Crystal record: Rb4Ta3NbO12 (Im-3m)

This crystal was modelled from K4Ta3NbO12 (Im-3m) by replacing K by Rb.

HSE06: hybrid DFT (VASP), gave the structure
r2SCAN: meta-GGA DFT (VASP), relaxed for itself
SevenNet-0: machine-learned potential, relaxed for itself

Computing times, on virtual CPUs of a shared AMD EPYC server
Method | k-points | One run
HSE06 (VASP) | 2×2×2 | 5.9 min on 16 CPUs
r2SCAN (VASP) | 4×4×4 | 4.4 min on 2 CPUs
SevenNet-0 | n/a | under 1 s on 1 CPU
One run is the wall time to compute the 20-atom cell from scratch, at fixed geometry with those k-points, plus any analysis of its bands, orbitals and charges, which differs between methods. Semilocal runs correct the energies, forces and stresses of HSE06 (VASP) for a coarse k-mesh, and a single run's time leaves them out.

A machine-learned potential finds that this structure, once disturbed, distorts and gains at least 42 meV per atom. The HSE06 k-mesh is coarse, which can put its gap about 0.1 eV off.

Property | HSE06 | r2SCAN | SevenNet-0
Band gap (eV) | 3.20 | 2.28 | n/a
Formation energy (eV/atom) | −2.629 | −2.825 | −2.543
Volume per atom (Å³) | 13.05 | 13.18 | 13.57
Bulk modulus (GPa) | n/a | n/a | 182

In HSE06 the gap is nearly direct; the valence edge is mainly O p; the conduction edge is mainly Ta d and Nb d.

At 0 K, SevenNet-0 finds it unstable, with imaginary vibration at the zone centre (down to 177i cm⁻¹).

The crystal is cubic (Im-3m). Its primitive cell in extended XYZ format, in Å:
20
Lattice="-5.6938 -3.2873 2.3245 5.6938 -3.2873 2.3245 0 6.5746 2.3245" pbc="T T T"
O 1.423 -2.465 3.487
O -1.423 2.465 3.487
O -1.423 -2.465 3.487
O 1.423 2.465 3.487
O 2.847 0 3.487
O -2.847 0 3.487
O 1.422 0.821 1.161
O 4.272 2.466 3.488
O -1.422 0.821 1.161
O -4.272 2.466 3.488
O 0 -1.642 1.161
O 0 -4.933 3.488
Rb 0 0 3.487
Rb -2.847 -1.644 1.162
Rb 0 3.287 1.162
Rb 2.847 -1.644 1.162
Nb 0 0 0
Ta 2.847 1.644 2.324
Ta -2.847 1.644 2.324
Ta 0 -3.287 2.324